Relaxed structures: CdH2O2

In CdH2O2, one Cd atom in 9 was replaced by Ca or Sb. All runs used one cell of 45 atoms, in which the atoms and the lattice relaxed.

CdH2O2 (P-3m1), relaxed in LDA (SIESTA):
{"group": "P-3m1", "cell": {"a": 3.461, "c": 4.354}, "sites": [["Cd", "1a", 0, 0, 0], ["H", "2d", "1/3", "2/3", 0.4801], ["O", "2d", "1/3", "2/3", 0.2515]]}

Ca substituting for Cd in CdH2O2 (P-3m1), 1 in 9, relaxed in r2SCAN+rVV10 (VASP):
{"group": "R-3m", "cell": {"a": 10.54, "c": 13.754}, "sites": [["Ca", "3a", 0, 0, 0], ["Cd", "6c", 0, 0, 0.3354], ["Cd", "18f", 0, 0.3332, 0], ["H", "18h", 0.1018, 0.5509, 0.5132], ["H", "18h", 0.1081, 0.5541, 0.1815], ["H", "18h", 0.1091, 0.2183, 0.1833], ["O", "18h", 0.1098, 0.5549, 0.252], ["O", "18h", 0.1109, 0.2218, 0.2537], ["O", "18h", 0.111, 0.5555, 0.5833]]}

Ca substituting for Cd in CdH2O2 (P-3m1), 1 in 9, relaxed in rev-vdW-DF2 (VASP):
{"group": "R-3m", "cell": {"a": 10.633, "c": 13.94}, "sites": [["Ca", "3a", 0, 0, 0], ["Cd", "6c", 0, 0, 0.3355], ["Cd", "18f", 0, 0.3329, 0], ["H", "18h", 0.1015, 0.5507, 0.5144], ["H", "18h", 0.1074, 0.5537, 0.1829], ["H", "18h", 0.1086, 0.2172, 0.1846], ["O", "18h", 0.1096, 0.5548, 0.2531], ["O", "18h", 0.1105, 0.221, 0.9175], ["O", "18h", 0.1109, 0.2218, 0.2548]]}

Ca substituting for Cd in CdH2O2 (P-3m1), 1 in 9, relaxed in LDA (SIESTA):
{"group": "R-3m", "cell": {"a": 10.378, "c": 13.179}, "sites": [["Ca", "3a", 0, 0, 0], ["Cd", "6c", 0, 0, 0.3363], ["Cd", "18f", 0, 0.3326, 0], ["H", "18h", 0.1011, 0.5505, 0.505], ["H", "18h", 0.1057, 0.5529, 0.1741], ["H", "18h", 0.108, 0.216, 0.1763], ["O", "18h", 0.1089, 0.5545, 0.2496], ["O", "18h", 0.1104, 0.2207, 0.9133], ["O", "18h", 0.111, 0.222, 0.2517]]}

Sb substituting for Cd in CdH2O2 (P-3m1), 1 in 9, relaxed in r2SCAN+rVV10 (VASP):
{"group": "R3m", "cell": {"a": 10.693, "c": 13.584}, "sites": [["Cd", "3a", 0, 0, 0.332], ["Cd", "3a", 0, 0, 0.6743], ["Cd", "18c", 0.0031, 0.3413, 0.0021], ["H", "9b", 0.0822, 0.5411, 0.5138], ["H", "9b", 0.0871, 0.5436, 0.8463], ["H", "9b", 0.1103, 0.5551, 0.1889], ["H", "9b", 0.1677, 0.0838, 0.1384], ["H", "9b", 0.2056, 0.1028, 0.4885], ["H", "9b", 0.2172, 0.4345, 0.4901], ["O", "9b", 0.0824, 0.5412, 0.5852], ["O", "9b", 0.1096, 0.5548, 0.2605], ["O", "9b", 0.1099, 0.2197, 0.2489], ["O", "9b", 0.1865, 0.0933, 0.0677], ["O", "9b", 0.2201, 0.1101, 0.4176], ["O", "9b", 0.2213, 0.4426, 0.4189], ["Sb", "3a", 0, 0, 0.9747]]}

Sb substituting for Cd in CdH2O2 (P-3m1), 1 in 9, relaxed in rev-vdW-DF2 (VASP):
{"group": "R3m", "cell": {"a": 10.785, "c": 13.832}, "sites": [["Cd", "3a", 0, 0, 0.3323], ["Cd", "3a", 0, 0, 0.6741], ["Cd", "18c", 0.0029, 0.341, 0.0025], ["H", "9b", 0.0831, 0.5416, 0.516], ["H", "9b", 0.0893, 0.5447, 0.8484], ["H", "9b", 0.1097, 0.5549, 0.1909], ["H", "9b", 0.1731, 0.0866, 0.1411], ["H", "9b", 0.2071, 0.1035, 0.4866], ["H", "9b", 0.2178, 0.4356, 0.4887], ["O", "9b", 0.0872, 0.5436, 0.5869], ["O", "9b", 0.1092, 0.5546, 0.2619], ["O", "9b", 0.1103, 0.2206, 0.251], ["O", "9b", 0.1915, 0.0957, 0.0709], ["O", "9b", 0.2201, 0.11, 0.4162], ["O", "9b", 0.2214, 0.4427, 0.418], ["Sb", "3a", 0, 0, 0.9793]]}

Sb substituting for Cd in CdH2O2 (P-3m1), 1 in 9, relaxed in LDA (SIESTA):
{"group": "R3m", "cell": {"a": 10.532, "c": 12.98}, "sites": [["Cd", "3a", 0, 0, 0.334], ["Cd", "3a", 0, 0, 0.6776], ["Cd", "18c", 0.0023, 0.3409, 0.0025], ["H", "9b", 0.0849, 0.5424, 0.8397], ["H", "9b", 0.0862, 0.5431, 0.5063], ["H", "9b", 0.1062, 0.2123, 0.5131], ["H", "9b", 0.1792, 0.0896, 0.1494], ["H", "9b", 0.207, 0.1035, 0.4981], ["H", "9b", 0.2101, 0.4203, 0.4982], ["O", "9b", 0.0847, 0.5423, 0.5831], ["O", "9b", 0.1092, 0.2185, 0.2471], ["O", "9b", 0.1108, 0.2216, 0.5899], ["O", "9b", 0.2002, 0.1001, 0.0733], ["O", "9b", 0.2206, 0.1103, 0.4218], ["O", "9b", 0.221, 0.442, 0.4228], ["Sb", "3a", 0, 0, 0.9752]]}
